Computed properties of RuCo2MnNi4 (P-4m2)

RuCo2MnNi4 was modelled from FeCo2PtNi4 (P-4m2; itself made from Ni3Fe by substitution) by replacing Pt by Mn, then replacing Fe by Ru.

How was it computed?
PBEsol: plane-wave DFT (VASP), gave the structure
PET-OMat-S: machine-learned potential, relaxed for itself

Computing times, on virtual CPUs of a shared server
Method | k-points | One run
PBEsol (VASP) | 12×12×6 | 3.8 min on 4 CPUs
PET-OMat-S | n/a | under 1 s on 1 CPU
One run is the wall time to compute the 8-atom cell from scratch, at fixed geometry with those k-points, plus any analysis of its bands, orbitals and charges, which differs between methods.

The formation energy's elemental references include antiferromagnetic fcc Mn. The density of states is a broadened average over interpolated bands, and can be 20% or more from the value at the Fermi level itself. The spins were started parallel, and another order may lie lower.

Where are the atoms?
The crystal is tetragonal (P-4m2). Its primitive cell in extended XYZ format, in Å:
8
Lattice="3.5426 0 0 0 3.5426 0 0 0 6.9881" pbc="T T T"
Ru 0 0 3.494
Co 1.771 0 5.226
Co 0 1.771 1.762
Ni 0 1.771 5.258
Ni 1.771 1.771 0
Ni 1.771 0 1.73
Ni 1.771 1.771 3.494
Mn 0 0 0

What does the calculation predict?
Property | Method and value
Formation energy (eV/atom) | PBEsol gives 0.056, PET-OMat-S gives 0.038
Spin moment per atom (μB) | PBEsol gives 1.00
Volume per atom (Å³) | PBEsol gives 10.96, PET-OMat-S gives 11.50
Bulk modulus (GPa) | PET-OMat-S gives 168
Density of states at E_F (states/eV per atom) | PBEsol gives 1.26

It has no band gap in PBEsol, and the states at the Fermi level are mainly Ni d and Co d.

What is known of its stability?
At 0 K, PET-OMat-S finds no imaginary vibration in a supercell of 32 atoms. In PBEsol it is unstable against its elements.